Relaxed structures: BaGa5

In BaGa5, every Ga atom was replaced by Al, Zn or In. Each began in the structure of BaGa5, and the atoms and the lattice relaxed within its symmetry.

BaGa5 (P6/mmm), relaxed in PBEsol (our DFT code):
{"group": "P6/mmm", "cell": {"a": 4.556, "c": 7.243}, "sites": [["Ba", "1a", 0, 0, 0], ["Ga", "1b", 0, 0, 0.5], ["Ga", "4h", "1/3", "2/3", 0.3089]]}

BaGa5 (P6/mmm), relaxed in LDA (GPAW):
{"group": "P6/mmm", "cell": {"a": 4.52, "c": 7.17}, "sites": [["Ba", "1a", 0, 0, 0], ["Ga", "1b", 0, 0, 0.5], ["Ga", "4h", "1/3", "2/3", 0.3082]]}

BaGa5 (P6/mmm), relaxed in OFR2 (VASP):
{"group": "P6/mmm", "cell": {"a": 4.545, "c": 7.294}, "sites": [["Ba", "1a", 0, 0, 0], ["Ga", "1b", 0, 0, 0.5], ["Ga", "4h", "1/3", "2/3", 0.3105]]}

BaGa5 (P6/mmm), relaxed in HSE06 (our DFT code):
{"group": "P6/mmm", "cell": {"a": 4.622, "c": 7.368}, "sites": [["Ba", "1a", 0, 0, 0], ["Ga", "1b", 0, 0, 0.5], ["Ga", "4h", "1/3", "2/3", 0.3129]]}

BaAl5 (P6/mmm), relaxed in LDA (GPAW):
{"group": "P6/mmm", "cell": {"a": 4.531, "c": 7.354}, "sites": [["Al", "1b", 0, 0, 0.5], ["Al", "4h", "1/3", "2/3", 0.3125], ["Ba", "1a", 0, 0, 0]]}

BaAl5 (P6/mmm), relaxed in r2SCAN (our DFT code):
{"group": "P6/mmm", "cell": {"a": 4.565, "c": 7.606}, "sites": [["Al", "1b", 0, 0, 0.5], ["Al", "4h", "1/3", "2/3", 0.3194], ["Ba", "1a", 0, 0, 0]]}

BaAl5 (P6/mmm), relaxed in HSE06 (our DFT code):
{"group": "P6/mmm", "cell": {"a": 4.616, "c": 7.491}, "sites": [["Al", "1b", 0, 0, 0.5], ["Al", "4h", "1/3", "2/3", 0.3187], ["Ba", "1a", 0, 0, 0]]}

BaZn5 (P6/mmm), relaxed in PBEsol (our DFT code):
{"group": "P6/mmm", "cell": {"a": 4.271, "c": 7.672}, "sites": [["Ba", "1a", 0, 0, 0], ["Zn", "1b", 0, 0, 0.5], ["Zn", "4h", "1/3", "2/3", 0.3245]]}

BaZn5 (P6/mmm), relaxed in LDA (GPAW):
{"group": "P6/mmm", "cell": {"a": 4.198, "c": 7.596}, "sites": [["Ba", "1a", 0, 0, 0], ["Zn", "1b", 0, 0, 0.5], ["Zn", "4h", "1/3", "2/3", 0.3259]]}

BaZn5 (P6/mmm), relaxed in r2SCAN (our DFT code):
{"group": "P6/mmm", "cell": {"a": 4.301, "c": 7.79}, "sites": [["Ba", "1a", 0, 0, 0], ["Zn", "1b", 0, 0, 0.5], ["Zn", "4h", "1/3", "2/3", 0.3275]]}

BaZn5 (P6/mmm), relaxed in HSE06 (our DFT code):
{"group": "P6/mmm", "cell": {"a": 4.392, "c": 7.83}, "sites": [["Ba", "1a", 0, 0, 0], ["Zn", "1b", 0, 0, 0.5], ["Zn", "4h", "1/3", "2/3", 0.3257]]}

BaIn5 (P6/mmm), relaxed in LDA (GPAW):
{"group": "P6/mmm", "cell": {"a": 5.076, "c": 7.275}, "sites": [["Ba", "1a", 0, 0, 0], ["In", "1b", 0, 0, 0.5], ["In", "4h", "1/3", "2/3", 0.2866]]}

BaIn5 (P6/mmm), relaxed in r2SCAN (our DFT code):
{"group": "P6/mmm", "cell": {"a": 5.195, "c": 7.59}, "sites": [["Ba", "1a", 0, 0, 0], ["In", "1b", 0, 0, 0.5], ["In", "4h", "1/3", "2/3", 0.2917]]}

BaIn5 (P6/mmm), relaxed in OFR2 (VASP):
{"group": "P6/mmm", "cell": {"a": 5.153, "c": 7.414}, "sites": [["Ba", "1a", 0, 0, 0], ["In", "1b", 0, 0, 0.5], ["In", "4h", "1/3", "2/3", 0.2878]]}

BaIn5 (P6/mmm), relaxed in HSE06 (our DFT code):
{"group": "P6/mmm", "cell": {"a": 5.227, "c": 7.525}, "sites": [["Ba", "1a", 0, 0, 0], ["In", "1b", 0, 0, 0.5], ["In", "4h", "1/3", "2/3", 0.2909]]}

BaAl5 (P6/mmm), held on the lattice of BaGa5, relaxed in PBEsol (our DFT code):
{"group": "P6/mmm", "cell": {"a": 4.555, "c": 7.244}, "sites": [["Al", "1b", 0, 0, 0.5], ["Al", "4h", "1/3", "2/3", 0.3095], ["Ba", "1a", 0, 0, 0]]}

BaAl5 (P6/mmm), held on the lattice of BaGa5, relaxed in LDA (GPAW):
{"group": "P6/mmm", "cell": {"a": 4.519, "c": 7.173}, "sites": [["Al", "1b", 0, 0, 0.5], ["Al", "4h", "1/3", "2/3", 0.3091], ["Ba", "1a", 0, 0, 0]]}

BaAl5 (P6/mmm), held on the lattice of BaGa5, relaxed in r2SCAN (our DFT code):
{"group": "P6/mmm", "cell": {"a": 4.577, "c": 7.413}, "sites": [["Al", "1b", 0, 0, 0.5], ["Al", "4h", "1/3", "2/3", 0.3162], ["Ba", "1a", 0, 0, 0]]}

BaAl5 (P6/mmm), held on the lattice of BaGa5, relaxed in HSE06 (our DFT code):
{"group": "P6/mmm", "cell": {"a": 4.625, "c": 7.364}, "sites": [["Al", "1b", 0, 0, 0.5], ["Al", "4h", "1/3", "2/3", 0.3163], ["Ba", "1a", 0, 0, 0]]}
